Trigonal ScMnFeCo3 from first principles

This crystal was built from ScMnFe4 (F-43m) by replacing 75% of the Fe by Co in an ordered pattern.

How was it computed?
Structure relaxed by r2SCAN in a DFT program. Relaxed separately: PBEsol and the machine-learned potential MACE-MPA-0.

Computing times, on virtual CPUs of a shared AMD EPYC server
Method | k-points | One run
r2SCAN | 10×10×10 | 2.9 min on 1 CPU
PBEsol | 10×10×10 | 1.7 min on 1 CPU
r2SCAN+rVV10 | 10×10×10 | 1.7 min on 1 CPU
MACE-MPA-0 | n/a | under 1 s on 1 CPU
PBEsol+DMFT (w2dynamics) | 10×10×10 | not given
One run is the wall time to compute the 6-atom cell from scratch, at fixed geometry with those k-points, plus any analysis of its bands, orbitals and charges, which differs between methods. DMFT's k-points and times are for primitive cells, which can have fewer atoms, and one run covers its bands and all the iterations of its loop.

r2SCAN tends to overstate a metal's moments. The formation energy's elemental references include antiferromagnetic fcc Mn. The density of states is a broadened average over interpolated bands, and can be 20% or more from the value at the Fermi level itself. Bulk ScMnFeCo3 was computed with parallel spins. At its relaxed geometry under PBEsol, one antiparallel start ends about 95 meV per magnetic atom higher, and no other order was tried.

Where are the atoms?
The crystal is trigonal (R3m). Its primitive cell in extended XYZ format, in Å:
6
Lattice="0.0035 3.4052 3.4052 3.4087 0 3.4087 3.4087 3.4087 0" pbc="T T T"
Sc 6.811 3.415 3.415
Mn 5.118 5.108 5.108
Co 4.26 2.557 4.256
Co 4.26 4.256 2.557
Co 2.561 2.557 2.557
Fe 2.564 4.253 4.253

What does the calculation predict?
Property | r2SCAN | PBEsol | MACE-MPA-0
Formation energy (eV/atom) | −0.259 | −0.142 | −0.164
Spin moment per atom (μB) | 1.80 | 1.59 | n/a
Volume per atom (Å³) | 13.18 | 12.50 | 13.25
Bulk modulus (GPa) | n/a | 152 | 126
Density of states within 0.4 eV of E_F (states/eV per atom) | 0.66 | 1.01 | n/a
Shear modulus (GPa) | n/a | 67 | 56

It has no band gap in r2SCAN, and the states at the Fermi level are mainly Co d. Dynamical mean-field theory (PBEsol+DMFT in w2dynamics; U = 7.3 eV and J = 0.88 eV on Co d; U = 6.6 eV and J = 0.82 eV on Fe d; U = 6 eV and J = 0.76 eV on Mn d) describes the paramagnet at 600 K. Such results depend on U and J. The paramagnet is a metal whose carriers scatter off the localised d electrons of Mn, so no mass enhancement is given. It has unscreened d moments of up to 3.7 μB.

What is known of its stability?
At 0 K, r2SCAN finds no imaginary vibration at the zone centre. Its r2SCAN energy of mixing from ScMnFe4 and ScMnCo4 in the F-43m structure is −53 meV/atom.